Relaxed structures: HfZr4C5

One point defect at a time was put into HfZr4C5: C vacancy (site 1 of 3); C vacancy (site 3 of 3). The perfect cell has 30 atoms. Its lattice was held, and the atoms relaxed.

A neutral C vacancy (site 1 of 3) in HfZr4C5 (C2/m), 30-atom cell, relaxed in r2SCAN:
29
Lattice="0.0004 -5.753 -0.0007 -4.982 2.8768 -0.0007 -0.003 1.916 -13.5615" pbc="T T T"
Hf -1.663 -0.96 -13.555
Hf -0.002 -3.837 -13.515
Hf -3.324 1.916 -13.515
C -1.663 -2.88 -12.245
C -3.325 0 -12.247
C -4.983 2.877 -12.247
Zr -3.32 -1.919 -10.867
Zr -0.005 -1.919 -10.867
Zr -1.663 0.957 -10.867
C -4.983 -0.961 -9.499
C -1.663 -0.958 -9.502
C -3.324 1.916 -9.498
Zr -1.662 -2.878 -8.153
Zr -3.324 -0.001 -8.191
Zr -0.002 -0.001 -8.19
C -3.332 -1.914 -6.748
C -1.662 0.947 -6.749
C -4.974 0.963 -6.748
Zr -4.904 -1.005 -5.482
Zr -1.662 -0.869 -5.482
Zr -3.402 1.872 -5.481
C -3.321 0 -4.055
C -0.001 -0.001 -4.054
Zr -3.402 -1.871 -2.633
Zr -1.661 0.867 -2.631
Zr -4.902 1.005 -2.633
C -4.974 -0.963 -1.359
C -1.661 -0.949 -1.357
C -3.329 1.914 -1.358

A neutral C vacancy (site 1 of 3) in HfZr4C5 (C2/m), 30-atom cell, relaxed in PBEsol:
29
Lattice="-0.0012 -5.7025 0.0008 -4.9391 2.8502 0.0008 0.0038 1.9028 -13.4424" pbc="T T T"
Hf 0.002 -3.8 -13.399
Hf -1.643 -0.949 -13.434
Hf -3.289 1.902 -13.399
C -1.644 -2.851 -12.131
C -3.291 0.002 -12.133
C -4.935 2.853 -12.133
Zr -3.288 -1.9 -10.769
Zr -0.001 -1.899 -10.77
Zr -1.644 0.951 -10.77
C 0.002 -3.801 -9.414
C -1.644 -0.948 -9.416
C -3.291 1.901 -9.414
Zr -1.645 -2.85 -8.079
Zr -3.291 0.001 -8.113
Zr 0.002 0.002 -8.114
C -3.303 -1.895 -6.69
C -1.645 0.938 -6.692
C -4.927 0.956 -6.69
Zr -4.867 -0.991 -5.427
Zr -1.645 -0.867 -5.429
Zr -3.363 1.86 -5.428
C -3.292 0 -4.019
C 0.001 0.001 -4.02
Zr -3.366 -1.86 -2.612
Zr -1.646 0.866 -2.613
Zr -4.866 0.991 -2.613
C -4.93 -0.956 -1.344
C -1.647 -0.939 -1.344
C -3.302 1.895 -1.345

A neutral C vacancy (site 3 of 3) in HfZr4C5 (C2/m), 30-atom cell, relaxed in r2SCAN:
29
Lattice="0.0004 -5.753 -0.0007 -4.982 2.8768 -0.0007 -0.003 1.916 -13.5615" pbc="T T T"
C -3.323 -0.001 -12.235
C -0.003 -0.001 -12.235
Zr -3.402 -1.873 -10.806
Zr -1.663 0.868 -10.804
Zr -4.905 1.003 -10.806
C -4.975 -0.964 -9.541
C -1.662 -0.95 -9.539
C -3.331 1.912 -9.54
Zr -1.662 -2.877 -8.135
Zr -3.323 -0.001 -8.097
Zr -4.983 2.876 -8.097
C -3.323 -1.917 -6.792
C -4.982 0.959 -6.792
C -1.662 0.957 -6.787
Zr -0.004 -3.836 -5.421
Zr -1.662 -0.959 -5.421
Zr -3.319 1.917 -5.421
C -1.661 -2.874 -4.05
C -3.324 -0.002 -4.047
C -4.981 2.875 -4.047
Zr -3.322 -1.918 -2.749
Zr 0 -1.918 -2.748
Zr -1.661 0.958 -2.7
C -4.98 -0.958 -1.292
C -1.661 -0.963 -1.292
C -3.324 1.919 -1.292
Hf -1.661 -2.779 -0.062
Hf -3.406 -0.049 -0.061
Hf -4.898 2.828 -0.061

A neutral C vacancy (site 3 of 3) in HfZr4C5 (C2/m), 30-atom cell, relaxed in PBEsol:
29
Lattice="-0.0012 -5.7025 0.0008 -4.9391 2.8502 0.0008 0.0038 1.9028 -13.4424" pbc="T T T"
C -3.29 0.001 -12.123
C 0.003 0.002 -12.124
Zr -3.362 -1.86 -10.711
Zr -1.644 0.869 -10.711
Zr -4.866 0.991 -10.711
C -3.301 1.896 -9.45
C -4.928 -0.956 -9.45
C -1.644 -0.937 -9.45
Zr -1.645 -2.851 -8.061
Zr -3.291 0 -8.027
Zr 0.002 0.001 -8.028
C -3.292 -1.9 -6.727
C 0.002 -1.899 -6.728
C -1.645 0.95 -6.726
Zr -0.002 -3.801 -5.372
Zr -1.645 -0.95 -5.372
Zr -3.288 1.901 -5.372
C -1.646 -2.849 -4.016
C -3.293 -0.001 -4.014
C -4.937 2.85 -4.014
Zr -3.293 -1.901 -2.718
Zr 0 -1.9 -2.718
Zr -1.646 0.951 -2.678
C -1.646 -0.957 -1.286
C -4.934 -0.949 -1.285
C -3.297 1.903 -1.285
Hf -1.647 -2.764 -0.056
Hf -3.368 -0.044 -0.055
Hf -4.863 2.807 -0.055
